Computed properties of HfZrTi2Si8 (Pm)

The starting structure is that of TiSi2 (Cmcm), with 1/4 of the Ti replaced by Hf and 1/4 of the Ti replaced by Zr in one ordered arrangement.

We optimised the atoms and lattice with plane-wave r2SCAN in VASP, keeping the symmetry. For comparison we relaxed it with PBEsol (VASP) and the machine-learned potential SevenNet-l3i5.

Computing times, on virtual CPUs of a shared Intel Xeon server
Method | k-points | One run
r2SCAN (VASP) | 5×9×5 | not given
r2SCAN (GPAW) | 5×9×5 | 3.4 min on 8 CPUs
PBEsol (VASP) | 5×9×5 | not given
LAK (VASP) | 5×9×5 | not given
SevenNet-l3i5 | n/a | under 1 s on 1 CPU
One run is the wall time to compute the 12-atom cell from scratch, at fixed geometry with those k-points, plus any analysis of its bands, orbitals and charges, which differs between methods.

The density of states is a broadened average over interpolated bands, and can be 20% or more from the value at the Fermi level itself. The k-mesh alone can make changes of about 3% in the density of states, so its trend here is hardly resolved.

The crystal is monoclinic (Pm). Its primitive cell in extended XYZ format, in Å:
12
Lattice="0 -1.7905 6.989 3.6084 0 0 0 7.3229 0.0277" pbc="T T T"
Si 1.804 6.111 1.645
Si 0 0.334 1.9
Si 1.804 3.025 2.622
Si 0 3.385 0.9
Si 1.804 5.25 5.014
Si 0 -0.584 5.486
Si 1.804 2.038 6.145
Si 0 2.576 4.356
Ti 1.804 1.445 0.382
Ti 0 4.974 3.14
Zr 0 4.092 6.653
Hf 1.804 0.546 3.857

Formation energy (eV/atom): r2SCAN gives −0.555, PBEsol gives −0.672, SevenNet-l3i5 gives −0.583
Volume per atom (Å³): r2SCAN gives 15.40, PBEsol gives 15.07, SevenNet-l3i5 gives 15.50
Bulk modulus (GPa): SevenNet-l3i5 gives 132
Density of states within 0.4 eV of E_F (states/eV per atom): r2SCAN gives 0.26, PBEsol gives 0.28

It has no band gap in r2SCAN.

At 0 K, SevenNet-l3i5 finds no imaginary vibration in a supercell of 24 atoms.